Relaxed structures: CaScSb

In CaScSb, every Sc atom was replaced by Zr or Hf. Each began in the structure of CaScSb, and the atoms and the lattice relaxed within its symmetry.

CaScSb (P4/nmm), relaxed in AM05+SOC (VASP):
{"group": "P4/nmm", "origin": 2, "cell": {"a": 4.422, "c": 8.146}, "sites": [["Ca", "2c", 0.25, 0.25, 0.6548], ["Sb", "2c", 0.25, 0.25, 0.252], ["Sc", "2a", 0.25, 0.75, 0]]}

CaScSb (P4/nmm), relaxed in r2SCAN+SOC (our DFT code):
{"group": "P4/nmm", "origin": 2, "cell": {"a": 4.453, "c": 8.218}, "sites": [["Ca", "2c", 0.25, 0.25, 0.6561], ["Sb", "2c", 0.25, 0.25, 0.2545], ["Sc", "2a", 0.25, 0.75, 0]]}

CaScSb (P4/nmm), relaxed in OFR2 (VASP):
{"group": "P4/nmm", "origin": 2, "cell": {"a": 4.424, "c": 8.134}, "sites": [["Ca", "2c", 0.25, 0.25, 0.6547], ["Sb", "2c", 0.25, 0.25, 0.2543], ["Sc", "2a", 0.25, 0.75, 0]]}

CaScSb (P4/nmm), relaxed in HSE06 (our DFT code):
{"group": "P4/nmm", "origin": 2, "cell": {"a": 4.431, "c": 8.292}, "sites": [["Ca", "2c", 0.25, 0.25, 0.6572], ["Sb", "2c", 0.25, 0.25, 0.2568], ["Sc", "2a", 0.25, 0.75, 0]]}

CaZrSb (P4/nmm), relaxed in PBEsol (our DFT code):
{"group": "P4/nmm", "origin": 2, "cell": {"a": 4.347, "c": 8.218}, "sites": [["Ca", "2c", 0.25, 0.25, 0.6557], ["Sb", "2c", 0.25, 0.25, 0.256], ["Zr", "2a", 0.25, 0.75, 0]]}

CaZrSb (P4/nmm), relaxed in r2SCAN+SOC (our DFT code):
{"group": "P4/nmm", "origin": 2, "cell": {"a": 4.393, "c": 8.319}, "sites": [["Ca", "2c", 0.25, 0.25, 0.6564], ["Sb", "2c", 0.25, 0.25, 0.2576], ["Zr", "2a", 0.25, 0.75, 0]]}

CaZrSb (P4/nmm), relaxed in OFR2 (VASP):
{"group": "P4/nmm", "origin": 2, "cell": {"a": 4.358, "c": 8.243}, "sites": [["Ca", "2c", 0.25, 0.25, 0.6552], ["Sb", "2c", 0.25, 0.25, 0.2579], ["Zr", "2a", 0.25, 0.75, 0]]}

CaZrSb (P4/nmm), relaxed in HSE06 (our DFT code):
{"group": "P4/nmm", "origin": 2, "cell": {"a": 4.389, "c": 8.298}, "sites": [["Ca", "2c", 0.25, 0.25, 0.6563], ["Sb", "2c", 0.25, 0.25, 0.2555], ["Zr", "2a", 0.25, 0.75, 0]]}

CaHfSb (P4/nmm), relaxed in PBEsol (our DFT code):
{"group": "P4/nmm", "origin": 2, "cell": {"a": 4.303, "c": 8.227}, "sites": [["Ca", "2c", 0.25, 0.25, 0.6563], ["Hf", "2a", 0.25, 0.75, 0], ["Sb", "2c", 0.25, 0.25, 0.2563]]}

CaHfSb (P4/nmm), relaxed in AM05+SOC (VASP):
{"group": "P4/nmm", "origin": 2, "cell": {"a": 4.307, "c": 8.24}, "sites": [["Ca", "2c", 0.25, 0.25, 0.6572], ["Hf", "2a", 0.25, 0.75, 0], ["Sb", "2c", 0.25, 0.25, 0.2549]]}

CaHfSb (P4/nmm), relaxed in r2SCAN+SOC (our DFT code):
{"group": "P4/nmm", "origin": 2, "cell": {"a": 4.342, "c": 8.317}, "sites": [["Ca", "2c", 0.25, 0.25, 0.6574], ["Hf", "2a", 0.25, 0.75, 0], ["Sb", "2c", 0.25, 0.25, 0.2569]]}

CaHfSb (P4/nmm), relaxed in OFR2 (VASP):
{"group": "P4/nmm", "origin": 2, "cell": {"a": 4.308, "c": 8.241}, "sites": [["Ca", "2c", 0.25, 0.25, 0.6559], ["Hf", "2a", 0.25, 0.75, 0], ["Sb", "2c", 0.25, 0.25, 0.2573]]}

CaHfSb (P4/nmm), relaxed in HSE06 (our DFT code):
{"group": "P4/nmm", "origin": 2, "cell": {"a": 4.348, "c": 8.325}, "sites": [["Ca", "2c", 0.25, 0.25, 0.6567], ["Hf", "2a", 0.25, 0.75, 0], ["Sb", "2c", 0.25, 0.25, 0.2565]]}
